Orthorhombic ZrTa2MoSi8 from first principles

This crystal was derived from ZrTi2MoSi8 (C222; itself made from TiSi2 by substitution) by replacing Ti by Ta.

VASP relaxed the cell in PBE, with PBE PAW potentials (Si, Zr_sv, Mo_sv, Ta_pv), a 450 eV cutoff, Gaussian smearing of 0.1 eV. A copy was also relaxed with the machine-learned potential PET-OMAD-S.

Computing times, on virtual CPUs of a shared server
Method | k-points | One run
PBE (VASP) | 5×5×6 | 2.9 min on 2 CPUs
r2SCAN (VASP) | 5×5×6 | 1.8 min on 8 CPUs
PET-OMAD-S | n/a | under 1 s on 1 CPU
One run is the wall time to compute the 12-atom cell from scratch, at fixed geometry with those k-points, plus any analysis of its bands, orbitals and charges, which differs between methods.

The density of states is a broadened average over interpolated bands, and can be 20% or more from the value at the Fermi level itself.

Method | Formation energy (eV/atom) | Volume per atom (Å³) | Bulk modulus (GPa) | Density of states within 0.4 eV of E_F (states/eV per atom)
PBE | −0.442 | 14.91 | n/a | 0.37
PET-OMAD-S | −0.574 | 14.48 | 166 | n/a

It has no band gap in PBE, and the states at the Fermi level are mainly Ta d and Mo d.

At 0 K, PET-OMAD-S finds no imaginary vibration in a supercell of 24 atoms.

data_ZrTa2MoSi8
_symmetry_space_group_name_H-M 'C222'
_symmetry_Int_Tables_number 21
_cell_length_a 8.501
_cell_length_b 8.721
_cell_length_c 4.827
_cell_angle_alpha 90
_cell_angle_beta 90
_cell_angle_gamma 90
loop_
_atom_site_label
_atom_site_fract_x
_atom_site_fract_y
_atom_site_fract_z
Si1 0.0967 0.245 0.7428
Si2 0.1531 0 0
Si3 0.3476 0 0.5
Ta1 0.25 0.25 0.2432
Zr1 0 0.5 0
Mo1 0 0 0.5